Computed properties of HfFePb (P-62m)

This crystal was modelled from ScFeGe (P-62m) by replacing Sc by Hf, then replacing Ge by Pb.

How was it computed?
VASP relaxed the cell in PBEsol, with PBE PAW potentials (Fe, Hf_pv, Pb_d), a 500 eV cutoff, Gaussian smearing of 0.1 eV. That geometry also served for MS2 (GPAW). A copy was also relaxed with the machine-learned potential SevenNet-0.

Computing times, on virtual CPUs of a shared server
Method | k-points | One run
PBEsol (VASP) | 6×6×9 | not given
MS2 (GPAW) | 6×6×9 | 7 min on 8 CPUs
SevenNet-0 | n/a | under 1 s on 1 CPU
One run is the wall time to compute the 9-atom cell from scratch, at fixed geometry with those k-points, plus any analysis of its bands, orbitals and charges, which differs between methods.

The cell's proportions changed by 22% as it relaxed. A machine-learned potential finds that this structure, once disturbed, distorts and gains at least 50 meV per atom. The spins were started parallel, and another order may lie lower.

Where are the atoms?
{"space_group": "P-62m (No. 189)", "abc_angstrom": [6.489, 6.489, 4.539], "angles": [90, 90, 120], "sites": [["Hf", "3g", 0, 0.5042, 0.5], ["Fe", "3f", 0, 0.2159, 0], ["Pb", "1b", 0, 0, 0.5], ["Pb", "2c", 0.3333, 0.6667, 0]]}

What does the calculation predict?
Property | Method and value
Formation energy (eV/atom) | PBEsol gives 0.137, SevenNet-0 gives 0.142
Spin moment per atom (μB) | PBEsol gives 0.42, MS2 gives 0.33
Volume per atom (Å³) | PBEsol gives 18.39, SevenNet-0 gives 19.53
Bulk modulus (GPa) | SevenNet-0 gives 103

It has no band gap in PBEsol, and the states at the Fermi level are mainly Fe d and Hf d. Local-orbital PBE in the program CP2K has no result, as it didn't converge within the allowed steps.

What is known of its stability?
At 0 K, SevenNet-0 finds it unstable, with imaginary vibration at the zone centre (down to 49i cm⁻¹). In PBEsol it is unstable against its elements.